Crystal record: RhCo3Al4 (P4/mmm)

The starting structure is a calculated one from the Alexandria database (agm005969824).

How was it computed?
We optimised the atoms and lattice with plane-wave r2SCAN in VASP, keeping the symmetry. For comparison we relaxed it with the machine-learned potential MACE-MPA-0.

Computing times, on virtual CPUs of a shared AMD EPYC server
Method | k-points | One run
r2SCAN (VASP) | 14×14×4 | not given
r2SCAN (GPAW) | 14×14×4 | 4.7 min on 8 CPUs
revTPSS (VASP) | 14×14×4 | not given
MACE-MPA-0 | n/a | under 1 s on 1 CPU
One run is the wall time to compute the 8-atom cell from scratch, at fixed geometry with those k-points, plus any analysis of its bands, orbitals and charges, which differs between methods.

The properties listed below are for a state with no moment on Co. The density of states is a broadened average over interpolated bands, and can be 20% or more from the value at the Fermi level itself.

Where are the atoms?
Tetragonal, P4/mmm (No. 123), with a = 2.867 Å, c = 11.436 Å
Al 2h (1/2, 1/2, 0.1219), 2h (1/2, 1/2, 0.3651)
Co 1a (0, 0, 0), 2g (0, 0, 0.2441)
Rh 1b (0, 0, 1/2)

What does the calculation predict?
Property | r2SCAN | MACE-MPA-0
Formation energy (eV/atom) | −0.707 | −0.718
Volume per atom (Å³) | 11.75 | 12.09
Bulk modulus (GPa) | n/a | 192
Density of states at E_F (states/eV per atom) | 0.43 | n/a

It has no band gap in r2SCAN, and the states at the Fermi level are mainly Co d. The hybrid HSE06 in the program VASP has no result, as it failed a test of convergence.

What is known of its stability?
At 0 K, MACE-MPA-0 finds no imaginary vibration in a supercell of 32 atoms.